Relaxed structures: KY2CuS4

In KY2CuS4, one S atom in 16 (next to 4 Y) was replaced by N, Cl or As. All runs used one cell of 32 atoms, in which the atoms and the lattice relaxed.

KY2CuS4 (Cmcm), relaxed in PBEsol:
{"group": "Cmcm", "cell": {"a": 3.9, "b": 13.321, "c": 13.514}, "sites": [["Cu", "4c", 0, 0.1623, 0.75], ["K", "4c", 0, 0.1089, 0.25], ["S", "4a", 0, 0, 0], ["S", "4c", 0, 0.4318, 0.25], ["S", "8f", 0, 0.2638, 0.6124], ["Y", "8f", 0, 0.3655, 0.0628]]}

N substituting for S (next to 4 Y) in KY2CuS4 (Cmcm), 1 in 16, relaxed in PBEsol:
{"group": "P-1", "cell": {"a": 6.89, "b": 7.662, "c": 14.023, "alpha": 74.18, "beta": 86.58, "gamma": 73.9}, "sites": [["Cu", "2i", 0.3205, 0.7964, 0.7464], ["Cu", "2i", 0.324, 0.2949, 0.7486], ["K", "2i", 0.2256, 0.5641, 0.2537], ["K", "2i", 0.2258, 0.0692, 0.2545], ["N", "1g", 0, 0.5, 0.5], ["S", "1b", 0, 0, 0.5], ["S", "2i", 0.0004, 0.2496, 0.0006], ["S", "2i", 0.1328, 0.5919, 0.7471], ["S", "2i", 0.1333, 0.0947, 0.7459], ["S", "2i", 0.4699, 0.8262, 0.1126], ["S", "2i", 0.4713, 0.3255, 0.1133], ["S", "2i", 0.4725, 0.6859, 0.3869], ["S", "2i", 0.4919, 0.1838, 0.392], ["Y", "2i", 0.237, 0.6383, 0.5517], ["Y", "2i", 0.2483, 0.1849, 0.5499], ["Y", "2i", 0.2663, 0.9658, 0.9349], ["Y", "2i", 0.2671, 0.4652, 0.9361]]}

Cl substituting for S (next to 4 Y) in KY2CuS4 (Cmcm), 1 in 16, relaxed in PBEsol:
{"group": "P-1", "cell": {"a": 6.908, "b": 7.802, "c": 14.081, "alpha": 73.92, "beta": 86.02, "gamma": 73.6}, "sites": [["Cl", "1g", 0, 0.5, 0.5], ["Cu", "2i", 0.3268, 0.2943, 0.748], ["Cu", "2i", 0.3279, 0.7934, 0.7491], ["K", "2i", 0.2164, 0.0727, 0.2442], ["K", "2i", 0.218, 0.5778, 0.237], ["S", "1b", 0, 0, 0.5], ["S", "2i", 0.0005, 0.7496, 0.0003], ["S", "2i", 0.1378, 0.5917, 0.7473], ["S", "2i", 0.1381, 0.0918, 0.7478], ["S", "2i", 0.4585, 0.1931, 0.3853], ["S", "2i", 0.4665, 0.6892, 0.3876], ["S", "2i", 0.472, 0.3252, 0.1123], ["S", "2i", 0.4721, 0.8263, 0.1127], ["Y", "2i", 0.2654, 0.4639, 0.9389], ["Y", "2i", 0.2657, 0.9641, 0.9397], ["Y", "2i", 0.2763, 0.1395, 0.5655], ["Y", "2i", 0.2785, 0.6571, 0.564]]}

As substituting for S (next to 4 Y) in KY2CuS4 (Cmcm), 1 in 16, spin-polarized, relaxed in PBEsol:
{"group": "P-1", "cell": {"a": 6.972, "b": 7.826, "c": 14.091, "alpha": 73.89, "beta": 85.04, "gamma": 73.68}, "sites": [["As", "1g", 0, 0.5, 0.5], ["Cu", "2i", 0.3257, 0.2932, 0.7503], ["Cu", "2i", 0.3267, 0.7929, 0.7504], ["K", "2i", 0.2148, 0.0691, 0.2528], ["K", "2i", 0.2151, 0.5722, 0.2498], ["S", "1b", 0, 0, 0.5], ["S", "2i", 0.0004, 0.7498, 0.0003], ["S", "2i", 0.1401, 0.5895, 0.7517], ["S", "2i", 0.1408, 0.0881, 0.7519], ["S", "2i", 0.4664, 0.1908, 0.3857], ["S", "2i", 0.4708, 0.6887, 0.3866], ["S", "2i", 0.4726, 0.3258, 0.1121], ["S", "2i", 0.4729, 0.8258, 0.1122], ["Y", "2i", 0.2696, 0.4634, 0.9381], ["Y", "2i", 0.27, 0.9633, 0.9387], ["Y", "2i", 0.2722, 0.147, 0.5632], ["Y", "2i", 0.2729, 0.6538, 0.5626]]}
